Relaxed structures: Mo2SSe3

One point defect at a time was put into Mo2SSe3: Mo vacancy (next to 6 Se); S interstitial. The perfect cell has 24 atoms. Its lattice was held, and the atoms relaxed.

A neutral Mo vacancy (next to 6 Se) in Mo2SSe3 (P3m1), 24-atom cell, relaxed in r2SCAN+D3(BJ) (VASP):
{"group": "P3m1", "cell": {"a": 6.534, "c": 12.826}, "sites": [["Mo", "1a", 0, 0, 0.7424], ["Mo", "3d", 0.1659, 0.3319, 0.2533], ["Mo", "3d", 0.5, 0, 0.7427], ["S", "1c", "2/3", "1/3", 0.6252], ["S", "3d", 0.1668, 0.3336, 0.6249], ["Se", "1a", 0, 0, 0.1232], ["Se", "1a", 0, 0, 0.3836], ["Se", "1c", "2/3", "1/3", 0.8738], ["Se", "3d", 0.1666, 0.3332, 0.8738], ["Se", "3d", 0.5031, 0.0062, 0.1252], ["Se", "3d", 0.5044, 0.0088, 0.38]]}

A neutral S interstitial in Mo2SSe3 (P3m1), 24-atom cell, relaxed in r2SCAN+D3(BJ) (VASP):
25
Lattice="3.267 -5.6586 0 -6.534 0 0 0 0 -12.8264" pbc="T T T"
Se -0.074 -5.616 -11.001
Se -1.686 -2.799 -11.033
Se 1.56 -2.787 -11.001
Se 3.262 -5.656 -10.874
Mo -1.667 -4.667 -9.301
Mo 1.565 -4.676 -9.314
Mo -3.326 -1.852 -9.346
Mo -0.059 -1.882 -9.301
S -0.049 -5.64 -7.831
S 3.216 -5.629 -7.825
S -1.703 -2.789 -7.832
S 1.593 -2.796 -7.831
Se -1.618 -4.698 -5.195
Se 1.637 -4.718 -5.21
Se -3.239 -1.902 -5.184
Se -0.007 -1.909 -5.195
Mo -4.89 -2.801 -3.554
Mo -6.494 -0.023 -3.578
Mo -3.286 -0.024 -3.554
Mo -1.621 -2.837 -3.491
S 1.634 -4.716 -2.241
Se -1.625 -4.744 -1.85
Se 0.029 -1.879 -1.85
Se -3.268 -1.886 -1.831
Se 2.146 -5.011 -0.208
